Relaxed structures: GeSi2N4

In GeSi2N4, every Ge atom was replaced by Zr, Hf or Pb. Each began in the structure of GeSi2N4, and the atoms and the lattice relaxed within its symmetry.

HfSi2N4 (P21/m), held on the lattice of GeSi2N4, relaxed in PBEsol (VASP):
{"group": "P2_1/m", "cell": {"a": 7.742, "b": 2.965, "c": 7.773, "beta": 119.65}, "sites": [["Hf", "2e", 0.2705, 0.75, 0.8645], ["N", "2e", 0.0336, 0.25, 0.2692], ["N", "2e", 0.289, 0.75, 0.616], ["N", "2e", 0.3655, 0.75, 0.3301], ["N", "2e", 0.3837, 0.25, 0.0508], ["Si", "2e", 0.1611, 0.75, 0.3642], ["Si", "2e", 0.4611, 0.25, 0.2988]]}
